Crystal record: YSc3Ge4 (Cm)

YSc3Ge4 was modelled from ScGe (Cmcm) by replacing 25% of the Sc by Y in an ordered pattern.

Method
The geometry is from r2SCAN (our DFT code, 500 eV cutoff) under symmetry constraints. Values from PBEsol (our DFT code), the machine-learned potential SevenNet-0 and AM05 (VASP) follow a separate relaxation.

Computing times, on virtual CPUs of a shared AMD EPYC server
Method | k-points | One run
r2SCAN (our DFT code) | 7×7×7 | 2 min on 1 CPU
PBEsol (our DFT code) | 7×7×7 | 69 s on 1 CPU
AM05 (VASP) | 7×7×7 | not given
r2SCAN+SOC (our DFT code) | 7×7×7 | 3.3 min on 2 CPUs
SevenNet-0 | n/a | under 1 s on 1 CPU
One run is the wall time to compute the 8-atom cell from scratch, at fixed geometry with those k-points, plus any analysis of its bands, orbitals and charges, which differs between methods.

The density of states is a broadened average over interpolated bands, and can be 20% or more from the value at the Fermi level itself.

Properties
Property | r2SCAN | PBEsol | SevenNet-0 | AM05
Formation energy (eV/atom) | −0.909 | −0.904 | −0.863 | −0.885
Volume per atom (Å³) | 20.04 | 19.50 | 20.33 | 19.58
Bulk modulus (GPa) | n/a | 95 | 87 | n/a
Density of states within 0.4 eV of E_F (states/eV per atom) | 0.48 | 0.52 | n/a | 0.52
Shear modulus (GPa) | n/a | 61 | 23 | n/a
Debye temperature from elasticity (K) | n/a | 409 | 255 | n/a

It has no band gap in r2SCAN, and the states at the Fermi level are mainly Sc d and Ge p.

Stability
At 0 K, r2SCAN finds no imaginary vibration at the zone centre. Its r2SCAN energy of mixing from ScGe and YGe in the Cmcm structure is +26 meV/atom.

Structure
The crystal is monoclinic (Cm). Its primitive cell in POSCAR format:
YSc3Ge4
1.0
2.0475 -5.131 0
4.0931 -0.0007 3.8169
-4.0931 0.0007 3.8169
Y Sc Ge
1 3 4
Direct
0.719 0.1955 0.0545
0.7304 0.6915 0.5585
0.2728 0.8062 0.9421
0.2728 0.3079 0.4438
0.1662 0.3349 0.9151
0.1887 0.8273 0.4227
0.825 0.6701 0.0835
0.825 0.1665 0.5799